Computed properties of Co3PO7 (R3m)

The starting structure is a calculated one from the Open Quantum Materials Database.

How was it computed?
PBEsol: plane-wave DFT (VASP), gave the structure
SevenNet-0: machine-learned potential, relaxed for itself

Computing times, on virtual CPUs of a shared Intel Xeon server
Method | k-points | One run
PBEsol (VASP) | 7×7×7 | not given
r2SCAN (GPAW) | 7×7×7 | 8.3 min on 8 CPUs
SevenNet-0 | n/a | under 1 s on 1 CPU
One run is the wall time to compute the 11-atom cell from scratch, at fixed geometry with those k-points, plus any analysis of its bands, orbitals and charges, which differs between methods.

PBEsol often misses the gap of magnetic compounds like this one. The formation energy's elemental references include orthorhombic P. Bulk Co3PO7 was computed with parallel spins. At its relaxed geometry under PBEsol, one antiparallel start ends about 40 meV per magnetic atom lower, so the moment, gap and stability given are not the ground state's.

Where are the atoms?
The crystal is trigonal (R3m). Its primitive cell in fractional coordinates:
a, b, c = 4.975, 4.975, 4.975 Å; α, β, γ = 102.85°, 102.85°, 102.85°
O 0.8365 0.8365 0.8365
O 0.9889 0.3694 0.9889
O 0.9889 0.9889 0.3694
O 0.3694 0.9889 0.9889
O 0.4234 0.7542 0.4234
O 0.4234 0.4234 0.7542
O 0.7542 0.4234 0.4234
P 0.5804 0.5804 0.5804
Co 0.1271 0.7551 0.1271
Co 0.1271 0.1271 0.7551
Co 0.7551 0.1271 0.1271

What does the calculation predict?
Property | Method and value
Formation energy (eV/atom) | PBEsol gives −1.299
Spin moment per atom (μB) | PBEsol gives 0.16
Volume per atom (Å³) | PBEsol gives 10.20, SevenNet-0 gives 11.71
Bulk modulus (GPa) | SevenNet-0 gives 66

It has no band gap in PBEsol, and the states at the Fermi level are mainly Co d. r2SCAN in the program GPAW disagrees on the spin moment per atom, giving 0.96 μB. The hybrid HSE06 in the program VASP has no result, as it failed a test of convergence. RPA@r2SCAN in the program VASP has no result, as its orbitals don't keep the cell's spin state.

What is known of its stability?
At 0 K, SevenNet-0 finds it unstable, with imaginary vibration at the zone centre (down to 39i cm⁻¹).